Relaxed structures: In2SnTe

In In2SnTe, every In atom was replaced by Tl or Bi. Each began in the structure of In2SnTe, and the atoms and the lattice relaxed within its symmetry.

In2SnTe (I-42d), relaxed in GAM (VASP):
{"group": "I-42d", "cell": {"a": 6.878, "c": 13.929}, "sites": [["In", "8d", 0.2319, 0.75, 0.125], ["Sn", "4a", 0, 0, 0], ["Te", "4b", 0, 0, 0.5]]}

In2SnTe (I-42d), relaxed in TPSSh (VASP):
{"group": "I-42d", "cell": {"a": 6.639, "c": 13.395}, "sites": [["In", "8d", 0.2295, 0.75, 0.125], ["Sn", "4a", 0, 0, 0], ["Te", "4b", 0, 0, 0.5]]}

In2SnTe (I-42d), relaxed in LDA (CP2K):
{"group": "I-42d", "cell": {"a": 6.496, "c": 13.151}, "sites": [["In", "8d", 0.2294, 0.75, 0.125], ["Sn", "4a", 0, 0, 0], ["Te", "4b", 0, 0, 0.5]]}

Tl2SnTe (I-42d), relaxed in PBEsol (our DFT code):
{"group": "I-42d", "cell": {"a": 6.696, "c": 13.677}, "sites": [["Sn", "4a", 0, 0, 0], ["Te", "4b", 0, 0, 0.5], ["Tl", "8d", 0.23, 0.75, 0.125]]}

Tl2SnTe (I-42d), relaxed in GAM (VASP):
{"group": "I-42d", "cell": {"a": 7.093, "c": 14.444}, "sites": [["Sn", "4a", 0, 0, 0], ["Te", "4b", 0, 0, 0.5], ["Tl", "8d", 0.2339, 0.75, 0.125]]}

Tl2SnTe (I-42d), relaxed in TPSSh (VASP):
{"group": "I-42d", "cell": {"a": 6.782, "c": 13.83}, "sites": [["Sn", "4a", 0, 0, 0], ["Te", "4b", 0, 0, 0.5], ["Tl", "8d", 0.2276, 0.75, 0.125]]}

Tl2SnTe (I-42d), relaxed in LDA (CP2K):
{"group": "I-42d", "cell": {"a": 6.621, "c": 13.52}, "sites": [["Sn", "4a", 0, 0, 0], ["Te", "4b", 0, 0, 0.5], ["Tl", "8d", 0.228, 0.75, 0.125]]}

Bi2SnTe (I-42d), unstable to distortion according to a learned potential, relaxed in PBEsol (our DFT code) (doubtful: two programs disagree under PBEsol):
{"group": "I-42d", "cell": {"a": 6.306, "c": 16.456}, "sites": [["Bi", "8d", 0.2496, 0.75, 0.125], ["Sn", "4a", 0, 0, 0], ["Te", "4b", 0, 0, 0.5]]}

Bi2SnTe (I-42d), unstable to distortion according to a learned potential, relaxed in LDA (CP2K):
{"group": "I-42d", "cell": {"a": 6.225, "c": 16.384}, "sites": [["Bi", "8d", 0.2449, 0.75, 0.125], ["Sn", "4a", 0, 0, 0], ["Te", "4b", 0, 0, 0.5]]}

Tl2SnTe (I-42d), held on the lattice of In2SnTe, relaxed in r2SCAN (our DFT code):
{"group": "I-42d", "cell": {"a": 6.608, "c": 13.398}, "sites": [["Sn", "4a", 0, 0, 0], ["Te", "4b", 0, 0, 0.5], ["Tl", "8d", 0.2279, 0.75, 0.125]]}

Tl2SnTe (I-42d), held on the lattice of In2SnTe, relaxed in PBEsol (our DFT code):
{"group": "I-42d", "cell": {"a": 6.567, "c": 13.307}, "sites": [["Sn", "4a", 0, 0, 0], ["Te", "4b", 0, 0, 0.5], ["Tl", "8d", 0.2305, 0.75, 0.125]]}

Tl2SnTe (I-42d), held on the lattice of In2SnTe, relaxed in GAM (VASP):
{"group": "I-42d", "cell": {"a": 6.878, "c": 13.933}, "sites": [["Sn", "4a", 0, 0, 0], ["Te", "4b", 0, 0, 0.5], ["Tl", "8d", 0.2329, 0.75, 0.125]]}

Tl2SnTe (I-42d), held on the lattice of In2SnTe, relaxed in LDA (CP2K):
{"group": "I-42d", "cell": {"a": 6.496, "c": 13.156}, "sites": [["Sn", "4a", 0, 0, 0], ["Te", "4b", 0, 0, 0.5], ["Tl", "8d", 0.2283, 0.75, 0.125]]}
